Relaxed structures: BaSrHfTiO6

Hydrostatic pressure was applied to BaSrHfTiO6. The atoms and the lattice relaxed at each pressure.

BaSrHfTiO6 (F-43m), relaxed in PBEsol (GPAW):
{"group": "F-43m", "cell": {"a": 8.079}, "sites": [["Ba", "4c", 0.25, 0.25, 0.25], ["Hf", "4a", 0, 0, 0], ["O", "24f", 0, 0, 0.2566], ["Sr", "4d", 0.25, 0.25, 0.75], ["Ti", "4b", 0, 0, 0.5]]}

BaSrHfTiO6 (F-43m), at 5 GPa, relaxed in PBEsol (GPAW):
{"group": "F-43m", "cell": {"a": 8.008}, "sites": [["Ba", "4c", 0.25, 0.25, 0.25], ["Hf", "4a", 0, 0, 0], ["O", "24f", 0, 0, 0.2567], ["Sr", "4d", 0.25, 0.25, 0.75], ["Ti", "4b", 0, 0, 0.5]]}

BaSrHfTiO6 (F-43m), at 10 GPa, relaxed in PBEsol (GPAW):
{"group": "F-43m", "cell": {"a": 7.945}, "sites": [["Ba", "4c", 0.25, 0.25, 0.25], ["Hf", "4a", 0, 0, 0], ["O", "24f", 0, 0, 0.2568], ["Sr", "4d", 0.25, 0.25, 0.75], ["Ti", "4b", 0, 0, 0.5]]}

BaSrHfTiO6 (F-43m), at 15 GPa, relaxed in PBEsol (GPAW):
{"group": "F-43m", "cell": {"a": 7.888}, "sites": [["Ba", "4c", 0.25, 0.25, 0.25], ["Hf", "4a", 0, 0, 0], ["O", "24f", 0, 0, 0.2569], ["Sr", "4d", 0.25, 0.25, 0.75], ["Ti", "4b", 0, 0, 0.5]]}

BaSrHfTiO6 (F-43m), at 20 GPa, relaxed in PBEsol (GPAW):
{"group": "F-43m", "cell": {"a": 7.836}, "sites": [["Ba", "4c", 0.25, 0.25, 0.25], ["Hf", "4a", 0, 0, 0], ["O", "24f", 0, 0, 0.257], ["Sr", "4d", 0.25, 0.25, 0.75], ["Ti", "4b", 0, 0, 0.5]]}
